Relaxed structures: Hf6O

In Hf6O, one Hf atom in 24 was replaced by V or Zr. All runs used one cell of 28 atoms, in which the atoms and the lattice relaxed.

Hf6O (R-3), relaxed in r2SCAN:
{"group": "R-3", "cell": {"a": 5.55, "c": 15.285}, "sites": [["Hf", "18f", 0.0003, 0.3314, 0.0864], ["O", "3a", 0, 0, 0]]}

Hf6O (R-3), relaxed in PBEsol:
{"group": "R-3", "cell": {"a": 5.494, "c": 15.186}, "sites": [["Hf", "18f", 0, 0.3321, 0.9138], ["O", "3a", 0, 0, 0]]}

V substituting for Hf in Hf6O (R-3), 1 in 24, relaxed in r2SCAN:
28
Lattice="5.5024 -3.2074 5.0641 -5.5083 -3.1912 5.0807 0.0171 -6.3957 -5.0706" pbc="T T T"
Hf 0.96 -8.013 -1.309
Hf -1.797 -6.371 -1.279
Hf 0.917 -4.797 -1.307
O -2.697 -4.79 0.035
O 2.733 -4.791 -0.001
Hf -3.661 -9.573 1.323
Hf 1.846 -9.61 1.307
Hf -0.874 -7.98 1.305
Hf 4.596 -8.01 1.309
Hf -3.637 -6.363 1.327
Hf 1.801 -6.385 1.308
Hf 1.793 -3.211 1.3
Hf -0.89 -1.605 1.311
V -1.015 -4.801 1.352
Hf -1.812 -6.387 3.74
Hf 0.858 -4.798 3.713
Hf -1.803 -3.223 3.728
Hf 3.675 -3.222 3.745
Hf 0.944 -11.21 3.758
Hf -1.833 -9.566 3.764
Hf 0.955 -8.032 3.776
Hf 3.687 -6.43 3.781
Hf -4.59 -4.775 3.769
O 0.014 -12.786 5.075
O 0.004 -3.2 5.066
Hf -0.94 -7.991 6.383
Hf 1.849 -6.421 6.377
Hf -0.927 -4.777 6.383

V substituting for Hf in Hf6O (R-3), 1 in 24, relaxed in PBEsol:
28
Lattice="5.4456 -3.171 5.0336 -5.4551 -3.162 5.0495 0.0126 -6.3294 -5.0393" pbc="T T T"
Hf 0.943 -7.924 -1.297
Hf -1.779 -6.311 -1.273
Hf 0.901 -4.744 -1.294
O 5.458 -9.495 -0.003
O -2.662 -4.744 0.042
O 2.709 -4.739 -0.003
Hf -3.629 -9.479 1.313
Hf 1.825 -9.512 1.3
Hf -0.876 -7.894 1.298
Hf 4.54 -7.922 1.301
Hf -3.605 -6.307 1.316
Hf 1.777 -6.32 1.295
V -1.002 -4.75 1.331
Hf 1.769 -3.177 1.291
Hf -0.886 -1.598 1.301
Hf 0.926 -11.088 3.742
Hf -1.815 -9.471 3.741
Hf -1.799 -6.316 3.719
Hf 0.849 -4.751 3.689
Hf -4.546 -4.734 3.749
Hf -1.79 -3.191 3.707
Hf 3.632 -3.183 3.724
Hf 0.94 -7.941 3.757
Hf 3.644 -6.353 3.758
O 0.001 -3.167 5.037
Hf -0.93 -7.912 6.343
Hf 1.823 -6.352 6.34
Hf -0.92 -4.737 6.34

Zr substituting for Hf in Hf6O (R-3), 1 in 24, relaxed in r2SCAN:
28
Lattice="5.558 -3.2032 5.1007 -5.5572 -3.2068 5.0976 -0.0035 -6.41 -5.0991" pbc="T T T"
Hf 0.912 -8.019 -1.322
Hf -1.87 -6.399 -1.325
Hf 0.943 -4.807 -1.327
O -0.003 -9.614 0.001
O 2.779 -4.81 0.001
O 0 0 -0.001
Hf -3.719 -9.621 1.316
Hf 1.837 -9.614 1.32
Hf -0.926 -8.03 1.323
Hf 4.639 -8.019 1.324
Hf -3.702 -6.402 1.316
Hf 1.868 -6.404 1.321
Zr -0.934 -4.811 1.321
Hf 1.869 -3.211 1.323
Hf -0.924 -1.585 1.322
Hf 0.916 -11.228 3.777
Hf -1.861 -9.61 3.777
Hf 0.931 -8.004 3.775
Hf -1.861 -6.426 3.786
Hf 3.696 -6.418 3.779
Hf -4.637 -4.803 3.776
Hf 0.929 -4.794 3.786
Hf -1.844 -3.198 3.789
Hf 3.719 -3.2 3.782
O 2.763 -8.011 5.089
Hf -0.937 -8.016 6.423
Hf 1.858 -6.419 6.42
Hf -0.919 -4.8 6.418

Zr substituting for Hf in Hf6O (R-3), 1 in 24, relaxed in PBEsol:
28
Lattice="5.4999 -3.1714 5.0667 -5.4989 -3.174 5.064 -0.0028 -6.3452 -5.0652" pbc="T T T"
Hf 0.905 -7.935 -1.31
Hf -1.845 -6.338 -1.313
Hf 0.928 -4.76 -1.316
O 2.749 -4.761 0.002
Hf -3.675 -9.522 1.306
Hf 1.823 -9.516 1.309
Hf -0.919 -7.945 1.312
Hf 4.587 -7.935 1.312
Hf -3.664 -6.341 1.305
Hf 1.846 -6.344 1.309
Zr -0.922 -4.761 1.309
Hf 1.845 -3.175 1.311
Hf -0.915 -1.574 1.31
Hf 0.909 -11.11 3.755
Hf -1.838 -9.515 3.755
Hf 0.917 -7.926 3.754
Hf -1.84 -6.356 3.763
Hf 3.66 -6.349 3.757
Hf -4.585 -4.756 3.754
Hf 0.921 -4.75 3.763
Hf -1.829 -3.169 3.766
Hf 3.675 -3.17 3.759
O 2.738 -7.93 5.057
O -5.498 -3.173 5.063
O 0.001 -3.172 5.066
Hf -0.922 -7.933 6.377
Hf 1.836 -6.352 6.375
Hf -0.911 -4.756 6.374
